Relaxed structures: In4Ga2Te3Se3

In In4Ga2Te3Se3, one Te atom in 9 (site 3 of 3) was replaced by P or Bi. All runs used one cell of 36 atoms, in which the atoms and the lattice relaxed.

P substituting for Te (site 3 of 3) in In4Ga2Te3Se3 (P3m1), 1 in 9, relaxed in r2SCAN+D3(BJ):
{"group": "P31m", "cell": {"a": 7.079, "c": 25.076}, "sites": [["Ga", "3c", 0, 0.3333, 0.2285], ["Ga", "3c", 0, 0.6686, 0.9947], ["In", "1a", 0, 0, 0.5536], ["In", "1a", 0, 0, 0.6648], ["In", "2b", "1/3", "2/3", 0.5537], ["In", "2b", "1/3", "2/3", 0.665], ["In", "3c", 0, 0.3333, 0.3327], ["In", "3c", 0, 0.695, 0.8904], ["P", "1a", 0, 0, 0.8413], ["Se", "3c", 0, 0.3324, 0.7137], ["Se", "3c", 0, 0.3335, 0.5048], ["Se", "3c", 0, 0.6666, 0.3813], ["Te", "1a", 0, 0, 0.046], ["Te", "2b", "1/3", "2/3", 0.0439], ["Te", "2b", "1/3", "2/3", 0.8379], ["Te", "3c", 0, 0.6665, 0.1787]]}

P substituting for Te (site 3 of 3) in In4Ga2Te3Se3 (P3m1), 1 in 9, relaxed in rVV10:
{"group": "P31m", "cell": {"a": 7.234, "c": 24.951}, "sites": [["Ga", "3c", 0, 0.3333, 0.228], ["Ga", "3c", 0, 0.6688, 0.9958], ["In", "1a", 0, 0, 0.5516], ["In", "1a", 0, 0, 0.6654], ["In", "2b", "1/3", "2/3", 0.5516], ["In", "2b", "1/3", "2/3", 0.6654], ["In", "3c", 0, 0.3332, 0.3348], ["In", "3c", 0, 0.6971, 0.8889], ["P", "1a", 0, 0, 0.8376], ["Se", "3c", 0, 0.3325, 0.7155], ["Se", "3c", 0, 0.3334, 0.5015], ["Se", "3c", 0, 0.6666, 0.3847], ["Te", "1a", 0, 0, 0.049], ["Te", "2b", "1/3", "2/3", 0.0467], ["Te", "2b", "1/3", "2/3", 0.8356], ["Te", "3c", 0, 0.6665, 0.1769]]}

Bi substituting for Te (site 3 of 3) in In4Ga2Te3Se3 (P3m1), 1 in 9, relaxed in r2SCAN+D3(BJ):
{"group": "P31m", "cell": {"a": 7.045, "c": 25.804}, "sites": [["Bi", "1a", 0, 0, 0.8242], ["Ga", "3c", 0, 0.3332, 0.2325], ["Ga", "3c", 0, 0.6699, 0.9986], ["In", "1a", 0, 0, 0.5495], ["In", "1a", 0, 0, 0.6575], ["In", "2b", "1/3", "2/3", 0.5497], ["In", "2b", "1/3", "2/3", 0.6578], ["In", "3c", 0, 0.3333, 0.3338], ["In", "3c", 0, 0.6914, 0.8978], ["Se", "3c", 0, 0.3333, 0.7061], ["Se", "3c", 0, 0.3334, 0.5019], ["Se", "3c", 0, 0.6666, 0.3816], ["Te", "1a", 0, 0, 0.0496], ["Te", "2b", "1/3", "2/3", 0.0469], ["Te", "2b", "1/3", "2/3", 0.8413], ["Te", "3c", 0, 0.6665, 0.1837]]}

Bi substituting for Te (site 3 of 3) in In4Ga2Te3Se3 (P3m1), 1 in 9, relaxed in rVV10:
{"group": "P31m", "cell": {"a": 7.212, "c": 25.556}, "sites": [["Bi", "1a", 0, 0, 0.8203], ["Ga", "3c", 0, 0.3333, 0.2312], ["Ga", "3c", 0, 0.6695, 0], ["In", "1a", 0, 0, 0.5473], ["In", "1a", 0, 0, 0.6582], ["In", "2b", "1/3", "2/3", 0.5483], ["In", "2b", "1/3", "2/3", 0.6596], ["In", "3c", 0, 0.3333, 0.3355], ["In", "3c", 0, 0.6917, 0.8961], ["Se", "3c", 0, 0.3322, 0.709], ["Se", "3c", 0, 0.334, 0.4991], ["Se", "3c", 0, 0.6666, 0.3846], ["Te", "1a", 0, 0, 0.0524], ["Te", "2b", "1/3", "2/3", 0.0499], ["Te", "2b", "1/3", "2/3", 0.8385], ["Te", "3c", 0, 0.6664, 0.1811]]}
